Relaxed structures: CaNi2AgZn2

In CaNi2AgZn2, every Ag atom was replaced by Li, Pd or In. Each began in the structure of CaNi2AgZn2, and the atoms and the lattice relaxed within its symmetry.

CaNi2AgZn2 (P-3m1), relaxed in vdW-DF2 (VASP):
{"group": "P-3m1", "cell": {"a": 4.361, "c": 6.705}, "sites": [["Ag", "1b", 0, 0, 0.5], ["Ca", "1a", 0, 0, 0], ["Ni", "2d", "1/3", "2/3", 0.2965], ["Zn", "2d", "1/3", "2/3", 0.7057]]}

CaNi2AgZn2 (P-3m1), relaxed in HSE06 (our DFT code):
{"group": "P-3m1", "cell": {"a": 4.24, "c": 6.547}, "sites": [["Ag", "1b", 0, 0, 0.5], ["Ca", "1a", 0, 0, 0], ["Ni", "2d", "1/3", "2/3", 0.309], ["Zn", "2d", "1/3", "2/3", 0.6905]]}

CaNi2AgZn2 (P-3m1), relaxed in LDA (CP2K):
{"group": "P-3m1", "cell": {"a": 4.133, "c": 6.321}, "sites": [["Ag", "1b", 0, 0, 0.5], ["Ca", "1a", 0, 0, 0], ["Ni", "2d", "1/3", "2/3", 0.3129], ["Zn", "2d", "1/3", "2/3", 0.7009]]}

CaNi2LiZn2 (P-3m1), relaxed in PBEsol (our DFT code):
{"group": "P-3m1", "cell": {"a": 4.122, "c": 6.485}, "sites": [["Ca", "1a", 0, 0, 0], ["Li", "1b", 0, 0, 0.5], ["Ni", "2d", "1/3", "2/3", 0.3127], ["Zn", "2d", "1/3", "2/3", 0.6875]]}

CaNi2LiZn2 (P-3m1), relaxed in HSE06 (our DFT code):
{"group": "P-3m1", "cell": {"a": 4.175, "c": 6.647}, "sites": [["Ca", "1a", 0, 0, 0], ["Li", "1b", 0, 0, 0.5], ["Ni", "2d", "1/3", "2/3", 0.3056], ["Zn", "2d", "1/3", "2/3", 0.6766]]}

CaNi2LiZn2 (P-3m1), relaxed in HSE03 (our DFT code):
{"group": "P-3m1", "cell": {"a": 4.178, "c": 6.649}, "sites": [["Ca", "1a", 0, 0, 0], ["Li", "1b", 0, 0, 0.5], ["Ni", "2d", "1/3", "2/3", 0.3052], ["Zn", "2d", "1/3", "2/3", 0.6765]]}

CaNi2PdZn2 (P-3m1), relaxed in PBEsol (our DFT code):
{"group": "P-3m1", "cell": {"a": 4.132, "c": 6.324}, "sites": [["Ca", "1a", 0, 0, 0], ["Ni", "2d", "1/3", "2/3", 0.3058], ["Pd", "1b", 0, 0, 0.5], ["Zn", "2d", "1/3", "2/3", 0.6882]]}

CaNi2PdZn2 (P-3m1), relaxed in HSE06 (our DFT code):
{"group": "P-3m1", "cell": {"a": 4.174, "c": 6.459}, "sites": [["Ca", "1a", 0, 0, 0], ["Ni", "2d", "1/3", "2/3", 0.2975], ["Pd", "1b", 0, 0, 0.5], ["Zn", "2d", "1/3", "2/3", 0.6765]]}

CaNi2PdZn2 (P-3m1), relaxed in HSE03 (our DFT code):
{"group": "P-3m1", "cell": {"a": 4.18, "c": 6.451}, "sites": [["Ca", "1a", 0, 0, 0], ["Ni", "2d", "1/3", "2/3", 0.2978], ["Pd", "1b", 0, 0, 0.5], ["Zn", "2d", "1/3", "2/3", 0.6773]]}

CaNi2InZn2 (P-3m1), relaxed in PBEsol (our DFT code):
{"group": "P-3m1", "cell": {"a": 4.203, "c": 6.672}, "sites": [["Ca", "1a", 0, 0, 0], ["In", "1b", 0, 0, 0.5], ["Ni", "2d", "1/3", "2/3", 0.3307], ["Zn", "2d", "1/3", "2/3", 0.7163]]}

CaNi2InZn2 (P-3m1), relaxed in vdW-DF2 (VASP):
{"group": "P-3m1", "cell": {"a": 4.342, "c": 7.138}, "sites": [["Ca", "1a", 0, 0, 0], ["In", "1b", 0, 0, 0.5], ["Ni", "2d", "1/3", "2/3", 0.2991], ["Zn", "2d", "1/3", "2/3", 0.7326]]}

CaNi2InZn2 (P-3m1), relaxed in HSE06 (our DFT code):
{"group": "P-3m1", "cell": {"a": 4.258, "c": 6.808}, "sites": [["Ca", "1a", 0, 0, 0], ["In", "1b", 0, 0, 0.5], ["Ni", "2d", "1/3", "2/3", 0.3363], ["Zn", "2d", "1/3", "2/3", 0.711]]}

CaNi2InZn2 (P-3m1), relaxed in HSE03 (our DFT code):
{"group": "P-3m1", "cell": {"a": 4.26, "c": 6.817}, "sites": [["Ca", "1a", 0, 0, 0], ["In", "1b", 0, 0, 0.5], ["Ni", "2d", "1/3", "2/3", 0.3348], ["Zn", "2d", "1/3", "2/3", 0.7112]]}

CaNi2InZn2 (P-3m1), relaxed in LDA (CP2K):
{"group": "P-3m1", "cell": {"a": 4.155, "c": 6.574}, "sites": [["Ca", "1a", 0, 0, 0], ["In", "1b", 0, 0, 0.5], ["Ni", "2d", "1/3", "2/3", 0.3271], ["Zn", "2d", "1/3", "2/3", 0.718]]}

CaNi2InZn2 (P-3m1), held on the lattice of CaNi2AgZn2, relaxed in r2SCAN (our DFT code):
{"group": "P-3m1", "cell": {"a": 4.195, "c": 6.523}, "sites": [["Ca", "1a", 0, 0, 0], ["In", "1b", 0, 0, 0.5], ["Ni", "2d", "1/3", "2/3", 0.3272], ["Zn", "2d", "1/3", "2/3", 0.7192]]}

CaNi2InZn2 (P-3m1), held on the lattice of CaNi2AgZn2, relaxed in PBEsol (our DFT code):
{"group": "P-3m1", "cell": {"a": 4.18, "c": 6.404}, "sites": [["Ca", "1a", 0, 0, 0], ["In", "1b", 0, 0, 0.5], ["Ni", "2d", "1/3", "2/3", 0.3226], ["Zn", "2d", "1/3", "2/3", 0.7231]]}

CaNi2InZn2 (P-3m1), held on the lattice of CaNi2AgZn2, relaxed in HSE06 (our DFT code):
{"group": "P-3m1", "cell": {"a": 4.24, "c": 6.547}, "sites": [["Ca", "1a", 0, 0, 0], ["In", "1b", 0, 0, 0.5], ["Ni", "2d", "1/3", "2/3", 0.3289], ["Zn", "2d", "1/3", "2/3", 0.7162]]}

CaNi2InZn2 (P-3m1), held on the lattice of CaNi2AgZn2, relaxed in HSE03 (our DFT code):
{"group": "P-3m1", "cell": {"a": 4.243, "c": 6.55}, "sites": [["Ca", "1a", 0, 0, 0], ["In", "1b", 0, 0, 0.5], ["Ni", "2d", "1/3", "2/3", 0.3273], ["Zn", "2d", "1/3", "2/3", 0.7163]]}
